Relaxed structures: Au3AgSn3

In Au3AgSn3, one Ag atom in 4 was replaced by Zn or Cd. All runs used one cell of 28 atoms, in which the atoms and the lattice relaxed.

Au3AgSn3 (R-3), relaxed in r2SCAN+D3(BJ):
{"group": "R-3", "cell": {"a": 8.055, "c": 17.26}, "sites": [["Ag", "6c", 0, 0, 0.1598], ["Au", "18f", 0.0132, 0.3698, 0.4259], ["Sn", "18f", 0.0108, 0.3029, 0.5951]]}

Zn substituting for Ag in Au3AgSn3 (R-3), 1 in 4, relaxed in r2SCAN:
{"group": "R3", "cell": {"a": 8.07, "c": 34.918}, "sites": [["Ag", "3a", 0, 0, 0.419], ["Ag", "3a", 0, 0, 0.5801], ["Ag", "3a", 0, 0, 0.9204], ["Au", "9b", 0.0054, 0.6348, 0.7141], ["Au", "9b", 0.0149, 0.3172, 0.62], ["Au", "9b", 0.0229, 0.3074, 0.1195], ["Au", "9b", 0.0384, 0.6929, 0.546], ["Sn", "9b", 0.0099, 0.3002, 0.2023], ["Sn", "9b", 0.0349, 0.6812, 0.9647], ["Sn", "9b", 0.0395, 0.3711, 0.3685], ["Sn", "9b", 0.0495, 0.6859, 0.4647], ["Zn", "3a", 0, 0, 0.0812]]}

Zn substituting for Ag in Au3AgSn3 (R-3), 1 in 4, relaxed in PBEsol:
{"group": "R3", "cell": {"a": 8.009, "c": 34.385}, "sites": [["Ag", "3a", 0, 0, 0.0777], ["Ag", "3a", 0, 0, 0.4218], ["Ag", "3a", 0, 0, 0.5796], ["Au", "9b", 0.0165, 0.6383, 0.7856], ["Au", "9b", 0.0381, 0.3531, 0.0483], ["Au", "9b", 0.0433, 0.7079, 0.6178], ["Au", "9b", 0.0549, 0.3596, 0.5487], ["Sn", "9b", 0.0173, 0.7097, 0.701], ["Sn", "9b", 0.0197, 0.7249, 0.201], ["Sn", "9b", 0.0492, 0.382, 0.9657], ["Sn", "9b", 0.0509, 0.3711, 0.4655], ["Zn", "3a", 0, 0, 0.9199]]}

Zn substituting for Ag in Au3AgSn3 (R-3), 1 in 4, relaxed in HSE06:
{"group": "R3", "cell": {"a": 8.092, "c": 34.86}, "sites": [["Ag", "3a", 0, 0, 0.4191], ["Ag", "3a", 0, 0, 0.5799], ["Ag", "3a", 0, 0, 0.9208], ["Au", "9b", 0.0055, 0.635, 0.715], ["Au", "9b", 0.015, 0.3183, 0.619], ["Au", "9b", 0.024, 0.3093, 0.1185], ["Au", "9b", 0.0361, 0.6907, 0.5472], ["Sn", "9b", 0.0097, 0.3013, 0.2015], ["Sn", "9b", 0.035, 0.6802, 0.9653], ["Sn", "9b", 0.0407, 0.3721, 0.3678], ["Sn", "9b", 0.05, 0.6842, 0.4655], ["Zn", "3a", 0, 0, 0.0806]]}

Cd substituting for Ag in Au3AgSn3 (R-3), 1 in 4, relaxed in r2SCAN:
{"group": "R3", "cell": {"a": 8.116, "c": 35.06}, "sites": [["Ag", "3a", 0, 0, 0.0807], ["Ag", "3a", 0, 0, 0.4193], ["Ag", "3a", 0, 0, 0.5813], ["Au", "9b", 0.0061, 0.6408, 0.2878], ["Au", "9b", 0.0109, 0.6458, 0.7873], ["Au", "9b", 0.0304, 0.3455, 0.0462], ["Au", "9b", 0.0323, 0.3437, 0.5454], ["Cd", "3a", 0, 0, 0.9182], ["Sn", "9b", 0.0102, 0.7039, 0.202], ["Sn", "9b", 0.0108, 0.7007, 0.7032], ["Sn", "9b", 0.0357, 0.3597, 0.4634], ["Sn", "9b", 0.0362, 0.3655, 0.9648]]}

Cd substituting for Ag in Au3AgSn3 (R-3), 1 in 4, relaxed in PBEsol:
{"group": "R3", "cell": {"a": 8.058, "c": 34.59}, "sites": [["Ag", "3a", 0, 0, 0.4194], ["Ag", "3a", 0, 0, 0.5798], ["Ag", "3a", 0, 0, 0.9202], ["Au", "9b", 0.0093, 0.3679, 0.7863], ["Au", "9b", 0.0139, 0.3689, 0.2857], ["Au", "9b", 0.0356, 0.6894, 0.5476], ["Au", "9b", 0.0383, 0.6957, 0.047], ["Cd", "3a", 0, 0, 0.0812], ["Sn", "9b", 0.0064, 0.296, 0.7011], ["Sn", "9b", 0.011, 0.304, 0.2022], ["Sn", "9b", 0.0402, 0.6789, 0.9644], ["Sn", "9b", 0.0411, 0.6763, 0.4655]]}

Cd substituting for Ag in Au3AgSn3 (R-3), 1 in 4, relaxed in r2SCAN+D3(BJ):
{"group": "R3", "cell": {"a": 8.06, "c": 34.764}, "sites": [["Ag", "3a", 0, 0, 0.08], ["Ag", "3a", 0, 0, 0.42], ["Ag", "3a", 0, 0, 0.5807], ["Au", "9b", 0.0086, 0.6386, 0.2876], ["Au", "9b", 0.013, 0.6439, 0.7871], ["Au", "9b", 0.0347, 0.3473, 0.0465], ["Au", "9b", 0.0349, 0.3441, 0.5457], ["Cd", "3a", 0, 0, 0.9187], ["Sn", "9b", 0.0104, 0.7074, 0.2018], ["Sn", "9b", 0.0119, 0.7058, 0.7029], ["Sn", "9b", 0.0404, 0.3631, 0.4637], ["Sn", "9b", 0.0416, 0.3691, 0.965]]}

Cd substituting for Ag in Au3AgSn3 (R-3), 1 in 4, relaxed in HSE06:
{"group": "R3", "cell": {"a": 8.134, "c": 35.067}, "sites": [["Ag", "3a", 0, 0, 0.0807], ["Ag", "3a", 0, 0, 0.4192], ["Ag", "3a", 0, 0, 0.5814], ["Au", "9b", 0.0049, 0.6421, 0.2869], ["Au", "9b", 0.0096, 0.6473, 0.7863], ["Au", "9b", 0.0278, 0.344, 0.0471], ["Au", "9b", 0.0301, 0.3425, 0.5463], ["Cd", "3a", 0, 0, 0.9183], ["Sn", "9b", 0.0092, 0.7025, 0.2013], ["Sn", "9b", 0.0096, 0.6991, 0.7025], ["Sn", "9b", 0.0338, 0.3589, 0.4641], ["Sn", "9b", 0.0347, 0.3649, 0.9655]]}
